Relaxed structures: AuAg4Sn

In AuAg4Sn, every Au atom was replaced by Co, In or Pt. Each began in the structure of AuAg4Sn, and the atoms and the lattice relaxed within its symmetry.

AuAg4Sn (C2/m), relaxed in GAM (VASP):
{"group": "C2/m", "cell": {"a": 9.619, "b": 4.367, "c": 6.028, "beta": 110.29}, "sites": [["Ag", "4i", 0.1666, 0.5, 0.331], ["Ag", "4i", 0.1685, 0.5, 0.8368], ["Au", "2a", 0, 0, 0], ["Sn", "2c", 0, 0, 0.5]]}

AuAg4Sn (C2/m), relaxed in HSE06 (our DFT code):
{"group": "C2/m", "cell": {"a": 9.456, "b": 4.463, "c": 5.729, "beta": 112.97}, "sites": [["Ag", "4i", 0.167, 0.5, 0.3266], ["Ag", "4i", 0.168, 0.5, 0.8327], ["Au", "2a", 0, 0, 0], ["Sn", "2c", 0, 0, 0.5]]}

CoAg4Sn (C2/m), spin-polarized, relaxed in PBEsol (our DFT code):
{"group": "C2/m", "cell": {"a": 9.144, "b": 4.247, "c": 5.485, "beta": 111.51}, "sites": [["Ag", "4i", 0.1571, 0.5, 0.3158], ["Ag", "4i", 0.1754, 0.5, 0.8366], ["Co", "2a", 0, 0, 0], ["Sn", "2c", 0, 0, 0.5]]}

CoAg4Sn (C2/m), spin-polarized, relaxed in GAM (VASP):
{"group": "C2/m", "cell": {"a": 9.404, "b": 4.399, "c": 5.719, "beta": 111.05}, "sites": [["Ag", "4i", 0.16, 0.5, 0.3223], ["Ag", "4i", 0.1729, 0.5, 0.8385], ["Co", "2a", 0, 0, 0], ["Sn", "2c", 0, 0, 0.5]]}

InAg4Sn (C2/m), relaxed in PBEsol (our DFT code):
{"group": "C2/m", "cell": {"a": 9.422, "b": 3.83, "c": 6.69, "beta": 110.59}, "sites": [["Ag", "4i", 0.1699, 0.5, 0.8405], ["Ag", "4i", 0.1718, 0.5, 0.331], ["In", "2a", 0, 0, 0], ["Sn", "2c", 0, 0, 0.5]]}

InAg4Sn (C2/m), relaxed in GAM (VASP) (doubtful: it relaxed to a cell whose proportions differ from the given one's by over 8%):
{"group": "C2/m", "cell": {"a": 10.213, "b": 3.881, "c": 6.717, "beta": 109.24}, "sites": [["Ag", "4i", 0.171, 0.5, 0.8376], ["Ag", "4i", 0.1715, 0.5, 0.3336], ["In", "2a", 0, 0, 0], ["Sn", "2c", 0, 0, 0.5]]}

PtAg4Sn (C2/m), relaxed in PBEsol (our DFT code):
{"group": "C2/m", "cell": {"a": 9.264, "b": 4.27, "c": 5.542, "beta": 110.33}, "sites": [["Ag", "4i", 0.1657, 0.5, 0.3278], ["Ag", "4i", 0.1694, 0.5, 0.8374], ["Pt", "2a", 0, 0, 0], ["Sn", "2c", 0, 0, 0.5]]}

PtAg4Sn (C2/m), relaxed in GAM (VASP):
{"group": "C2/m", "cell": {"a": 9.483, "b": 4.418, "c": 5.743, "beta": 109.36}, "sites": [["Ag", "4i", 0.1649, 0.5, 0.3293], ["Ag", "4i", 0.1686, 0.5, 0.8376], ["Pt", "2a", 0, 0, 0], ["Sn", "2c", 0, 0, 0.5]]}

PtAg4Sn (C2/m), relaxed in HSE06 (our DFT code):
{"group": "C2/m", "cell": {"a": 9.439, "b": 4.345, "c": 5.585, "beta": 110.76}, "sites": [["Ag", "4i", 0.1647, 0.5, 0.3285], ["Ag", "4i", 0.1694, 0.5, 0.8377], ["Pt", "2a", 0, 0, 0], ["Sn", "2c", 0, 0, 0.5]]}

InAg4Sn (C2/m), held on the lattice of AuAg4Sn, relaxed in r2SCAN (our DFT code):
{"group": "C2/m", "cell": {"a": 9.356, "b": 4.316, "c": 5.858, "beta": 111.64}, "sites": [["Ag", "4i", 0.1685, 0.5, 0.3299], ["Ag", "4i", 0.1701, 0.5, 0.8347], ["In", "2a", 0, 0, 0], ["Sn", "2c", 0, 0, 0.5]]}

InAg4Sn (C2/m), held on the lattice of AuAg4Sn, relaxed in PBEsol (our DFT code):
{"group": "C2/m", "cell": {"a": 9.252, "b": 4.238, "c": 5.804, "beta": 111.16}, "sites": [["Ag", "4i", 0.1687, 0.5, 0.3306], ["Ag", "4i", 0.1701, 0.5, 0.8345], ["In", "2a", 0, 0, 0], ["Sn", "2c", 0, 0, 0.5]]}

InAg4Sn (C2/m), held on the lattice of AuAg4Sn, relaxed in GAM (VASP):
{"group": "C2/m", "cell": {"a": 9.621, "b": 4.368, "c": 6.027, "beta": 110.32}, "sites": [["Ag", "4i", 0.1684, 0.5, 0.3335], ["Ag", "4i", 0.1691, 0.5, 0.8353], ["In", "2a", 0, 0, 0], ["Sn", "2c", 0, 0, 0.5]]}
